Relaxed structures: Ga2AsSb

In Ga2AsSb, every Ga atom was replaced by Al or In. Each began in the structure of Ga2AsSb, and the atoms and the lattice relaxed within its symmetry.

In2AsSb (P3m1), held on the lattice of Ga2AsSb, relaxed in PBE (VASP):
{"group": "P3m1", "cell": {"a": 4.222, "c": 6.961}, "sites": [["As", "1a", 0, 0, 0.8789], ["In", "1a", 0, 0, 0.5174], ["In", "1c", "2/3", "1/3", 0.9836], ["Sb", "1c", "2/3", "1/3", 0.3681]]}
